Relaxed structures: AlB2N3

Hydrostatic pressure was applied to AlB2N3. The atoms and the lattice relaxed at each pressure.

AlB2N3 (Cm), relaxed in LDA (SIESTA):
{"group": "Cm", "cell": {"a": 5.65, "b": 2.624, "c": 6.955, "beta": 101.3}, "sites": [["Al", "2a", 0.2616, 0, 0.6864], ["B", "2a", 0.0383, 0, 0.0068], ["B", "2a", 0.1435, 0.5, 0.3222], ["N", "2a", 0.0738, 0.5, 0.1068], ["N", "2a", 0.1793, 0, 0.4202], ["N", "2a", 0.4738, 0.5, 0.79]]}

AlB2N3 (Cm), at 2.5 GPa, relaxed in r2SCAN+rVV10 (VASP):
{"group": "Cm", "cell": {"a": 5.681, "b": 2.623, "c": 6.97, "beta": 101.92}, "sites": [["Al", "2a", 0.2615, 0, 0.6868], ["B", "2a", 0.0401, 0, 0.0065], ["B", "2a", 0.1427, 0.5, 0.3221], ["N", "2a", 0.0743, 0.5, 0.1068], ["N", "2a", 0.1765, 0, 0.4204], ["N", "2a", 0.4752, 0.5, 0.7899]]}

AlB2N3 (Cm), at 2.5 GPa, relaxed in rev-vdW-DF2 (Quantum ESPRESSO):
{"group": "Cm", "cell": {"a": 5.714, "b": 2.634, "c": 7.001, "beta": 101.58}, "sites": [["Al", "2a", 0.2613, 0, 0.6865], ["B", "2a", 0.0393, 0, 0.0068], ["B", "2a", 0.1431, 0.5, 0.3217], ["N", "2a", 0.0742, 0.5, 0.1069], ["N", "2a", 0.1776, 0, 0.4196], ["N", "2a", 0.4748, 0.5, 0.7908]]}

AlB2N3 (Cm), at 2.5 GPa, relaxed in LDA (SIESTA):
{"group": "Cm", "cell": {"a": 5.601, "b": 2.619, "c": 6.906, "beta": 100.23}, "sites": [["Al", "2a", 0.2622, 0, 0.6861], ["B", "2a", 0.0354, 0, 0.0071], ["B", "2a", 0.1446, 0.5, 0.3221], ["N", "2a", 0.0727, 0.5, 0.1069], ["N", "2a", 0.1832, 0, 0.4199], ["N", "2a", 0.4722, 0.5, 0.7903]]}

AlB2N3 (Cm), at 5 GPa, relaxed in r2SCAN+rVV10 (VASP):
{"group": "Cm", "cell": {"a": 5.637, "b": 2.618, "c": 6.934, "beta": 101.26}, "sites": [["Al", "2a", 0.2616, 0, 0.6865], ["B", "2a", 0.0384, 0, 0.0067], ["B", "2a", 0.1436, 0.5, 0.322], ["N", "2a", 0.0736, 0.5, 0.1068], ["N", "2a", 0.1789, 0, 0.4202], ["N", "2a", 0.4742, 0.5, 0.7901]]}

AlB2N3 (Cm), at 5 GPa, relaxed in rev-vdW-DF2 (Quantum ESPRESSO):
{"group": "Cm", "cell": {"a": 5.666, "b": 2.628, "c": 6.957, "beta": 100.69}, "sites": [["Al", "2a", 0.2617, 0, 0.6862], ["B", "2a", 0.037, 0, 0.0071], ["B", "2a", 0.1442, 0.5, 0.3217], ["N", "2a", 0.0733, 0.5, 0.107], ["N", "2a", 0.1807, 0, 0.4194], ["N", "2a", 0.4734, 0.5, 0.7911]]}

AlB2N3 (Cm), at 5 GPa, relaxed in LDA (SIESTA):
{"group": "Cm", "cell": {"a": 5.555, "b": 2.613, "c": 6.855, "beta": 99.05}, "sites": [["Al", "2a", 0.263, 0, 0.6857], ["B", "2a", 0.032, 0, 0.0076], ["B", "2a", 0.1458, 0.5, 0.322], ["N", "2a", 0.0716, 0.5, 0.1071], ["N", "2a", 0.1876, 0, 0.4194], ["N", "2a", 0.4703, 0.5, 0.7906]]}

AlB2N3 (Cm), at 7.5 GPa, relaxed in r2SCAN+rVV10 (VASP):
{"group": "Cm", "cell": {"a": 5.596, "b": 2.612, "c": 6.89, "beta": 100.31}, "sites": [["Al", "2a", 0.2622, 0, 0.6863], ["B", "2a", 0.0358, 0, 0.007], ["B", "2a", 0.1447, 0.5, 0.322], ["N", "2a", 0.0723, 0.5, 0.1069], ["N", "2a", 0.1826, 0, 0.4199], ["N", "2a", 0.4727, 0.5, 0.7903]]}

AlB2N3 (Cm), at 7.5 GPa, relaxed in rev-vdW-DF2 (Quantum ESPRESSO):
{"group": "Cm", "cell": {"a": 5.621, "b": 2.622, "c": 6.906, "beta": 99.55}, "sites": [["Al", "2a", 0.2626, 0, 0.6859], ["B", "2a", 0.0338, 0, 0.0075], ["B", "2a", 0.1454, 0.5, 0.3216], ["N", "2a", 0.0717, 0.5, 0.1072], ["N", "2a", 0.1851, 0, 0.4189], ["N", "2a", 0.4718, 0.5, 0.7913]]}

AlB2N3 (Cm), at 7.5 GPa, relaxed in LDA (SIESTA):
{"group": "Cm", "cell": {"a": 5.51, "b": 2.608, "c": 6.807, "beta": 97.95}, "sites": [["Al", "2a", 0.2636, 0, 0.6854], ["B", "2a", 0.0288, 0, 0.0081], ["B", "2a", 0.1468, 0.5, 0.3219], ["N", "2a", 0.0708, 0.5, 0.1073], ["N", "2a", 0.1917, 0, 0.4189], ["N", "2a", 0.4684, 0.5, 0.791]]}

AlB2N3 (Cm), at 10 GPa, relaxed in r2SCAN+rVV10 (VASP):
{"group": "Cm", "cell": {"a": 5.557, "b": 2.607, "c": 6.849, "beta": 99.4}, "sites": [["Al", "2a", 0.2626, 0, 0.686], ["B", "2a", 0.0333, 0, 0.0073], ["B", "2a", 0.1458, 0.5, 0.3219], ["N", "2a", 0.0715, 0.5, 0.1071], ["N", "2a", 0.1859, 0, 0.4196], ["N", "2a", 0.4712, 0.5, 0.7906]]}

AlB2N3 (Cm), at 10 GPa, relaxed in rev-vdW-DF2 (Quantum ESPRESSO):
{"group": "Cm", "cell": {"a": 5.578, "b": 2.617, "c": 6.865, "beta": 98.71}, "sites": [["Al", "2a", 0.2629, 0, 0.6856], ["B", "2a", 0.0316, 0, 0.0079], ["B", "2a", 0.1462, 0.5, 0.3215], ["N", "2a", 0.0713, 0.5, 0.1073], ["N", "2a", 0.188, 0, 0.4185], ["N", "2a", 0.4703, 0.5, 0.7916]]}

AlB2N3 (Cm), at 10 GPa, relaxed in LDA (SIESTA):
{"group": "Cm", "cell": {"a": 5.467, "b": 2.602, "c": 6.764, "beta": 96.98}, "sites": [["Al", "2a", 0.2646, 0, 0.685], ["B", "2a", 0.0259, 0, 0.0086], ["B", "2a", 0.1473, 0.5, 0.3218], ["N", "2a", 0.0701, 0.5, 0.1074], ["N", "2a", 0.1953, 0, 0.4183], ["N", "2a", 0.467, 0.5, 0.7913]]}
